Relaxed structures: Ti3HfCN3

In Ti3HfCN3, one N atom in 12 (next to 6 Ti) was replaced by F or S. All runs used one cell of 32 atoms, in which the atoms and the lattice relaxed.

F substituting for N (next to 6 Ti) in Ti3HfCN3 (P4/mmm), 1 in 12, relaxed in PBE (VASP):
{"group": "I4/mmm", "cell": {"a": 8.743, "c": 8.836}, "sites": [["C", "8h", 0.2477, 0.2477, 0], ["F", "2a", 0, 0, 0], ["Hf", "8f", 0.25, 0.25, 0.25], ["N", "2b", 0, 0, 0.5], ["N", "4c", 0, 0.5, 0], ["N", "16n", 0, 0.2471, 0.2475], ["Ti", "4d", 0, 0.5, 0.25], ["Ti", "4e", 0, 0, 0.2763], ["Ti", "8i", 0, 0.2742, 0], ["Ti", "8j", 0, 0.2462, 0.5]]}

S substituting for N (next to 6 Ti) in Ti3HfCN3 (P4/mmm), 1 in 12, relaxed in PBE (VASP):
{"group": "I4/mmm", "cell": {"a": 8.795, "c": 8.87}, "sites": [["C", "8h", 0.2494, 0.2494, 0.5], ["Hf", "8f", 0.25, 0.25, 0.25], ["N", "2b", 0, 0, 0.5], ["N", "4c", 0, 0.5, 0], ["N", "16n", 0, 0.2503, 0.2506], ["S", "2a", 0, 0, 0], ["Ti", "4d", 0, 0.5, 0.25], ["Ti", "4e", 0, 0, 0.2737], ["Ti", "8i", 0, 0.2732, 0], ["Ti", "8j", 0, 0.2458, 0.5]]}
